MgFeS2O8 (C2/m)

This crystal was derived from FeSO4 (Cmcm) by making a 1 + 1 superlattice of Fe and Mg (001) planes (on the ordered crystal's own axes).

VASP relaxed the cell in PBE, with PBE PAW potentials (O, Mg, S, Fe), a 520 eV cutoff, Gaussian smearing of 0.02 eV. That geometry also served for the hybrid HSE06 (VASP) and local-orbital PBEsol+U (SIESTA; U = 4 eV on Fe 3d).

Computing times, on virtual CPUs of a shared server
Method | k-points | One run
PBE (VASP) | 6×6×4 | not given
PBEsol+U (SIESTA) | 6×6×4 | 3.8 min on 4 CPUs
TPSS (VASP) | 6×6×4 | not given
HSE06 (VASP) | 3×3×2 | not given
One run is the wall time to compute the 12-atom cell from scratch, at fixed geometry with those k-points, plus any analysis of its bands, orbitals and charges, which differs between methods.

The formation energy's elemental references include the S8 molecule. The spins were started parallel, and another order may lie lower.

data_MgFeS2O8
_symmetry_space_group_name_H-M 'C2/m'
_symmetry_Int_Tables_number 12
_cell_length_a 8.056
_cell_length_b 5.268
_cell_length_c 6.635
_cell_angle_alpha 90
_cell_angle_beta 91.6
_cell_angle_gamma 90
loop_
_atom_site_label
_atom_site_fract_x
_atom_site_fract_y
_atom_site_fract_z
O1 0.4549 0.233 0.2576
O2 0.2461 0 0.063
O3 0.2431 0 0.4321
S1 0.3459 0 0.2537
Mg1 0 0 0.5
Fe1 0 0 0

Mg has 6 O at 2.02 to 2.16 Å; Fe has 6 O at 2.01 to 2.25 Å; S has 4 O at 1.46 to 1.51 Å.

Method | Band gap (eV) | Formation energy (eV/atom) | Spin moment per atom (μB) | Volume per atom (Å³)
PBE | 0.40 | −1.597 | 0.33 | 11.73
HSE06 | 4.30 | n/a | 0.33 | n/a
PBEsol+U | 3.03 | n/a | 0.33 | n/a

In PBE the valence edge is mainly Fe d; the conduction edge is mainly Fe d.

At 0 K, the machine-learned potential MACE-MPA-0 finds no imaginary vibration in a supercell of 48 atoms.